Orthorhombic Mn2CuSi4 from first principles

The starting structure is that of Zr2CuSi4 (Cmcm), with Zr replaced by Mn.

Method
VASP relaxed the atoms and the lattice in PBE, with PBE PAW potentials (Si, Mn_pv, Cu), a 520 eV cutoff, Gaussian smearing of 0.1 eV and 7×8×8 k-points along the computed cell's own vectors. The spins are collinear and spin–orbit coupling is left out, so no moment has an orbital part. An atom's moment is the part within a sphere round it, so the atoms' moments needn't add up to the cell's. In a test, such moments on V to Ni lay typically 0.2 to 0.4 μB from measured ordered moments. In a test, a search of spin orders like the one below ended with antiparallel spins for three in four known antiferromagnets, and with parallel ones for seven in eight ferromagnets.

Computing times, on virtual CPUs of a shared server
Method | k-points | Work | Runs | Total CPU time
PBE (VASP) | 7×8×8 | 1 cell of 14 atoms, relaxed | 9 | 9.9 h
A total includes any relaxation, mostly from another method's geometry, and further runs for band edges, spin states, other properties or references, whose cells and meshes can differ.

The atoms moved far, or the cell changed much in shape, as it relaxed. So its bonds may not be those of the starting structure. The PBE formation energy is against the pure elements, each relaxed by the same method, and has no fitted corrections. In a test on known compounds, such values lay typically 0.05 eV per atom from measured enthalpies, and over 0.18 in one case of ten. It doesn't show whether the crystal is stable against other compounds.

Structure
The crystal is orthorhombic (Cmcm). Its 14-atom cell in POSCAR format:
Mn2CuSi4
1.0
0 0 -3.7631
-3.233 0 0
-1.6165 13.7754 0
Si Mn Cu
8 4 2
Direct
0.75 0.5273 0.9454
0.25 0.4727 0.0546
0.75 0.3892 0.2215
0.25 0.6108 0.7785
0.75 0.1012 0.7976
0.25 0.8988 0.2024
0.75 0.812 0.376
0.25 0.188 0.624
0.75 0.6651 0.6699
0.25 0.3349 0.3301
0.75 0.9571 0.0859
0.25 0.0429 0.9141
0.75 0.2454 0.5093
0.25 0.7546 0.4907

Spin moments in μB, in the same order of atoms:
PBE: 0.00 0.00 −0.02 −0.02 −0.03 −0.03 0.00 0.00 0.95 0.95 0.75 0.75 0.00 0.00

Results
Property | Method and value
Net spin moment of the 14-atom cell | PBE gives 3.25 μB
Formation energy | PBE gives −0.138 eV/atom
Volume | PBE gives 11.97 Å³ per atom

In PBE the state given has parallel spins, and no gap or one of under 0.1 eV. Its spins started with sizes of 4 μB on Mn. The crystal was first relaxed from a start with parallel spins, and two other patterns of signs were then tried at that geometry. The first state is the one given. The nearest other had antiparallel spins that cancel, and lay 2 meV per atom of Mn above it. So small a difference leaves the true order open. The relaxation kept the symmetry of the atoms and their starting spins. Any distortions of under 0.02 Å were then averaged out.